Relaxed structures: Sr2In2GaPb

One point defect at a time was put into Sr2In2GaPb: In vacancy (next to 3 Pb); Pb vacancy; Ga interstitial. The perfect cell has 24 atoms. Its lattice was held, and the atoms relaxed.

A neutral In vacancy (next to 3 Pb) in Sr2In2GaPb (P3m1), 24-atom cell, relaxed in PBE (GPAW) (doubtful):
{"group": "P3m1", "cell": {"a": 9.641, "c": 9.402}, "sites": [["Ga", "1b", "1/3", "2/3", 0.4081], ["Ga", "3d", 0.3363, 0.1681, 0.3817], ["In", "1c", "2/3", "1/3", 0.4252], ["In", "3d", 0.1661, 0.3322, 0.4375], ["In", "3d", 0.3186, 0.1593, 0.9636], ["Pb", "1c", "2/3", "1/3", 0.8967], ["Pb", "3d", 0.1895, 0.379, 0.9021], ["Sr", "1a", 0, 0, 0.191], ["Sr", "1a", 0, 0, 0.6818], ["Sr", "3d", 0.0093, 0.5046, 0.1776], ["Sr", "3d", 0.5026, 0.0053, 0.6603]]}

A neutral Pb vacancy in Sr2In2GaPb (P3m1), 24-atom cell, relaxed in PBE (GPAW) (doubtful):
{"group": "P3m1", "cell": {"a": 9.641, "c": 9.402}, "sites": [["Ga", "1c", "2/3", "1/3", 0.4038], ["Ga", "3d", 0.1655, 0.3309, 0.3894], ["In", "1a", 0, 0, 0.4501], ["In", "1c", "2/3", "1/3", 0.9517], ["In", "3d", 0.0029, 0.5015, 0.4378], ["In", "3d", 0.1311, 0.2622, 0.9576], ["Pb", "3d", 0.017, 0.5085, 0.8993], ["Sr", "1b", "1/3", "2/3", 0.1729], ["Sr", "1b", "1/3", "2/3", 0.663], ["Sr", "3d", 0.3373, 0.1687, 0.6693], ["Sr", "3d", 0.3467, 0.1733, 0.1937]]}

A neutral Ga interstitial in Sr2In2GaPb (P3m1), 24-atom cell, relaxed in PBE (GPAW) (doubtful):
{"group": "P3m1", "cell": {"a": 9.641, "c": 9.402}, "sites": [["Ga", "1b", "1/3", "2/3", 0.2994], ["Ga", "1b", "1/3", "2/3", 0.5871], ["Ga", "3d", 0.3355, 0.1677, 0.4078], ["In", "1b", "1/3", "2/3", 0.9899], ["In", "1c", "2/3", "1/3", 0.4364], ["In", "3d", 0.1758, 0.3516, 0.437], ["In", "3d", 0.318, 0.159, 0.9935], ["Pb", "1c", "2/3", "1/3", 0.9187], ["Pb", "3d", 0.1679, 0.3359, 0.8749], ["Sr", "1a", 0, 0, 0.2132], ["Sr", "1a", 0, 0, 0.6571], ["Sr", "3d", 0.5095, 0.0189, 0.1885], ["Sr", "3d", 0.5154, 0.0308, 0.6797]]}
